Relaxed structures: AuAlO2

In AuAlO2, one O atom in 14 was replaced by N or F. All runs used one cell of 28 atoms, in which the atoms and the lattice relaxed.

N substituting for O in AuAlO2 (R-3m), 1 in 14, relaxed in PBE (VASP):
{"group": "R3", "cell": {"a": 7.775, "c": 18.349}, "sites": [["Al", "3a", 0, 0, 0.2138], ["Al", "9b", 0.0476, 0.8104, 0.8802], ["Al", "9b", 0.146, 0.4321, 0.2171], ["Au", "3a", 0, 0, 0.712], ["Au", "9b", 0.048, 0.809, 0.3806], ["Au", "9b", 0.1429, 0.4285, 0.7142], ["N", "3a", 0, 0, 0.6023], ["O", "3a", 0, 0, 0.8284], ["O", "9b", 0.0437, 0.8096, 0.2658], ["O", "9b", 0.0484, 0.8076, 0.4949], ["O", "9b", 0.1412, 0.4285, 0.8292], ["O", "9b", 0.1445, 0.4324, 0.5992]]}

F substituting for O in AuAlO2 (R-3m), 1 in 14, relaxed in PBE (VASP):
{"group": "R3", "cell": {"a": 7.714, "c": 19.058}, "sites": [["Al", "3a", 0, 0, 0.3567], ["Al", "9b", 0.0451, 0.8076, 0.0265], ["Al", "9b", 0.1353, 0.4182, 0.3516], ["Au", "3a", 0, 0, 0.8661], ["Au", "9b", 0.0506, 0.8106, 0.5231], ["Au", "9b", 0.1423, 0.4243, 0.8567], ["F", "3a", 0, 0, 0.7369], ["O", "3a", 0, 0, 0.9822], ["O", "9b", 0.0486, 0.8122, 0.6404], ["O", "9b", 0.0504, 0.8105, 0.4066], ["O", "9b", 0.136, 0.4207, 0.7427], ["O", "9b", 0.1474, 0.4279, 0.9717]]}
